Relaxed structures: TaNbCN

Biaxial strain was applied to TaNbCN in the (0001) plane. Positive strain is tensile. The atoms and the rest of the lattice relaxed, so that the only stress is the imposed one.

TaNbCN (P63mc), -1.6% biaxial strain in the (0001) plane, relaxed in PBEsol (VASP):
{"group": "P6_3mc", "cell": {"a": 3.051, "c": 10.66}, "sites": [["C", "2a", 0, 0, 0.0014], ["N", "2b", "1/3", "2/3", 0.7468], ["Nb", "2b", "1/3", "2/3", 0.3862], ["Ta", "2b", "1/3", "2/3", 0.1156]]}

TaNbCN (P63mc), -0.8% biaxial strain in the (0001) plane, relaxed in PBEsol (VASP):
{"group": "P6_3mc", "cell": {"a": 3.076, "c": 10.598}, "sites": [["C", "2a", 0, 0, 0.0014], ["N", "2b", "1/3", "2/3", 0.7467], ["Nb", "2b", "1/3", "2/3", 0.3868], ["Ta", "2b", "1/3", "2/3", 0.1151]]}

TaNbCN (P63mc), +0.8% biaxial strain in the (0001) plane, relaxed in PBEsol (VASP):
{"group": "P6_3mc", "cell": {"a": 3.125, "c": 10.484}, "sites": [["C", "2a", 0, 0, 0.0015], ["N", "2b", "1/3", "2/3", 0.7466], ["Nb", "2b", "1/3", "2/3", 0.3876], ["Ta", "2b", "1/3", "2/3", 0.1142]]}

TaNbCN (P63mc), +1.6% biaxial strain in the (0001) plane, relaxed in PBEsol (VASP):
{"group": "P6_3mc", "cell": {"a": 3.15, "c": 10.431}, "sites": [["C", "2a", 0, 0, 0.0016], ["N", "2b", "1/3", "2/3", 0.7466], ["Nb", "2b", "1/3", "2/3", 0.388], ["Ta", "2b", "1/3", "2/3", 0.1138]]}

TaNbCN (P63mc), +1.6% biaxial strain in the (0001) plane, other dimensions held, relaxed in PBEsol (VASP):
{"group": "P6_3mc", "cell": {"a": 3.15, "c": 10.54}, "sites": [["C", "2a", 0, 0, 0.0017], ["N", "2b", "1/3", "2/3", 0.7463], ["Nb", "2b", "1/3", "2/3", 0.3882], ["Ta", "2b", "1/3", "2/3", 0.1139]]}
